Crystal record: Na2SrPbI6 (R3)

Na2SrPbI6 was derived from Na2SrPbCl6 (R3) by replacing Cl by I.

How was it computed?
Our DFT code relaxed the cell in r2SCAN, with our DFT code's soft PAW datasets, plane waves to 500 eV, Gaussian smearing of 0.02 eV. That geometry also served for the hybrid HSE06 (VASP). A copy was also relaxed with PBEsol (our DFT code).

Computing times, on virtual CPUs of a shared AMD EPYC server
Method | k-points | One run
r2SCAN (our DFT code) | 4×4×4 | 80 s on 1 CPU
PBEsol (our DFT code) | 4×4×4 | 46 s on 1 CPU
SCAN (VASP) | 4×4×4 | not given
TASK (VASP) | 4×4×4 | not given
DSH (our DFT code) | 2×2×2 | 80 s on 1 CPU
HSE06 (VASP) | 2×2×2 | not given
HSE06+BSE (VASP) | 4×4×4 | not given
One run is the wall time to compute the 10-atom cell from scratch, at fixed geometry with those k-points, plus any analysis of its bands, orbitals and charges, which differs between methods. One run of DSH (our DFT code) leaves out the run for its permittivity. The time of a method with +BSE in its name includes its semilocal bands and screening, but not the run whose gap it borrows.

Spin-orbit coupling is left out of the properties listed below, though the crystal holds I and Pb. The formation energy's elemental references include the I2 molecule.

What does the calculation predict?
Band gap (eV): r2SCAN gives 3.78, HSE06 gives 4.19, PBEsol gives 3.32
Formation energy (eV/atom): r2SCAN gives −1.534, PBEsol gives −1.367
Volume per atom (Å³): r2SCAN gives 42.07, PBEsol gives 40.60
Mean static permittivity: r2SCAN gives 9.1, PBEsol gives 9.2
Bulk modulus (GPa): PBEsol gives 16

In r2SCAN the gap is indirect; the valence edge is mainly I p; the conduction edge is mainly Pb p. Excitons were added by the Bethe-Salpeter equation (HSE06+BSE, in VASP), on PBEsol bands moved rigidly to the gap of HSE06. In tests, such excitons' binding energies lay up to 35% above those of published calculations. The ions are held still. In a polar crystal their screening weakens the real binding, at times severalfold if it is well under 1 eV. The equation's k-mesh and limited bands can put its refractive index 5% off, or 10% near the absorption edge. HSE06's gap is often 1 to 3 eV too narrow in a wide-gap crystal, and about 1 eV in a thin film, which puts the excitons too low by as much, and an index up to 15% too high. In HSE06+BSE, the lowest direct exciton's binding energy is 0.70 eV, the lowest bright exciton's energy is 3.54 eV and the mean refractive index at 589 nm is 2.35. The binding energy counts from the smallest direct gap, and that exciton is bright.

What is known of its stability?
At 0 K, r2SCAN finds no imaginary vibration at the zone centre.

Where are the atoms?
The crystal is trigonal (R3). Its primitive cell in POSCAR format:
Na2SrPbI6
1.0
4.0542 -2.3407 7.3882
0 4.6813 7.3882
-4.0542 -2.3407 7.3882
Na I Sr Pb
2 6 1 1
Direct
0.9938 0.9938 0.9938
0.495 0.495 0.495
0.0957 0.7151 0.3884
0.7151 0.3884 0.0957
0.3884 0.0957 0.7151
0.217 0.5903 0.8945
0.5903 0.8945 0.217
0.8945 0.217 0.5903
0.8041 0.8041 0.8041
0.3056 0.3056 0.3056